Relaxed structures: InGa3N4

The amount of O in InGa3N4 was varied, by putting it in place of one N atom (site 1 of 4) in cells of 32 and 8 atoms. In each cell the atoms and the lattice relaxed.

O substituting for N (site 1 of 4) in InGa3N4 (P3m1), 6.25% O, relaxed in PBEsol (VASP):
{"group": "P3m1", "cell": {"a": 6.539, "c": 10.77}, "sites": [["Ga", "1a", 0, 0, 0.5078], ["Ga", "1a", 0, 0, 0.9891], ["Ga", "1c", "2/3", "1/3", 0.7581], ["Ga", "3d", 0.0008, 0.5004, 0.9896], ["Ga", "3d", 0.0124, 0.5062, 0.5083], ["Ga", "3d", 0.166, 0.332, 0.7509], ["In", "1c", "2/3", "1/3", 0.2473], ["In", "3d", 0.1669, 0.3338, 0.2473], ["N", "1a", 0, 0, 0.3306], ["N", "1a", 0, 0, 0.8066], ["N", "1c", "2/3", "1/3", 0.0443], ["N", "3d", 0.166, 0.332, 0.5692], ["N", "3d", 0.1667, 0.3333, 0.0443], ["N", "3d", 0.5001, 0.0001, 0.8057], ["N", "3d", 0.5007, 0.0015, 0.3329], ["O", "1c", "2/3", "1/3", 0.5711]]}

O substituting for N (site 1 of 4) in InGa3N4 (P3m1), 25% O, relaxed in PBEsol (VASP):
8
Lattice="1.6533 -2.8637 0 -3.3067 0 0 0 0 -10.8715" pbc="T T T"
Ga 0 -1.909 -10.772
N 0 -1.909 -8.774
Ga 0 0 -8.245
O 0 0 -6.256
Ga 0 -1.909 -5.484
N 0 -1.909 -3.568
In 0 0 -2.66
N 0 0 -0.445
